Relaxed structures: CaSn2Se3

In CaSn2Se3, every Ca atom was replaced by Mg or Cd. Each began in the structure of CaSn2Se3, and the atoms and the lattice relaxed within its symmetry.

CaSn2Se3 (P-3m1), relaxed in TPSS (VASP):
{"group": "P-3m1", "cell": {"a": 4.255, "c": 10.51}, "sites": [["Ca", "1a", 0, 0, 0], ["Se", "1b", 0, 0, 0.5], ["Se", "2d", "1/3", "2/3", 0.8387], ["Sn", "2d", "1/3", "2/3", 0.3329]]}

CaSn2Se3 (P-3m1), relaxed in SCAN+rVV10 (VASP):
{"group": "P-3m1", "cell": {"a": 4.237, "c": 10.438}, "sites": [["Ca", "1a", 0, 0, 0], ["Se", "1b", 0, 0, 0.5], ["Se", "2d", "1/3", "2/3", 0.8387], ["Sn", "2d", "1/3", "2/3", 0.3332]]}

MgSn2Se3 (P-3m1), relaxed in r2SCAN (VASP):
{"group": "P-3m1", "cell": {"a": 4.135, "c": 10.228}, "sites": [["Mg", "1a", 0, 0, 0], ["Se", "1b", 0, 0, 0.5], ["Se", "2d", "1/3", "2/3", 0.8562], ["Sn", "2d", "1/3", "2/3", 0.3252]]}

MgSn2Se3 (P-3m1), relaxed in TPSS (VASP):
{"group": "P-3m1", "cell": {"a": 4.144, "c": 10.259}, "sites": [["Mg", "1a", 0, 0, 0], ["Se", "1b", 0, 0, 0.5], ["Se", "2d", "1/3", "2/3", 0.8564], ["Sn", "2d", "1/3", "2/3", 0.325]]}

MgSn2Se3 (P-3m1), relaxed in SCAN+rVV10 (VASP):
{"group": "P-3m1", "cell": {"a": 4.115, "c": 10.2}, "sites": [["Mg", "1a", 0, 0, 0], ["Se", "1b", 0, 0, 0.5], ["Se", "2d", "1/3", "2/3", 0.8566], ["Sn", "2d", "1/3", "2/3", 0.3253]]}

CdSn2Se3 (P-3m1), relaxed in r2SCAN (VASP):
{"group": "P-3m1", "cell": {"a": 4.2, "c": 10.179}, "sites": [["Cd", "1a", 0, 0, 0], ["Se", "1b", 0, 0, 0.5], ["Se", "2d", "1/3", "2/3", 0.8471], ["Sn", "2d", "1/3", "2/3", 0.3274]]}

CdSn2Se3 (P-3m1), relaxed in PBEsol (Quantum ESPRESSO):
{"group": "P-3m1", "cell": {"a": 4.155, "c": 10.009}, "sites": [["Cd", "1a", 0, 0, 0], ["Se", "1b", 0, 0, 0.5], ["Se", "2d", "1/3", "2/3", 0.8477], ["Sn", "2d", "1/3", "2/3", 0.3273]]}

CdSn2Se3 (P-3m1), relaxed in TPSS (VASP):
{"group": "P-3m1", "cell": {"a": 4.216, "c": 10.182}, "sites": [["Cd", "1a", 0, 0, 0], ["Se", "1b", 0, 0, 0.5], ["Se", "2d", "1/3", "2/3", 0.8475], ["Sn", "2d", "1/3", "2/3", 0.3273]]}

CdSn2Se3 (P-3m1), relaxed in SCAN+rVV10 (VASP):
{"group": "P-3m1", "cell": {"a": 4.17, "c": 10.185}, "sites": [["Cd", "1a", 0, 0, 0], ["Se", "1b", 0, 0, 0.5], ["Se", "2d", "1/3", "2/3", 0.8482], ["Sn", "2d", "1/3", "2/3", 0.3269]]}
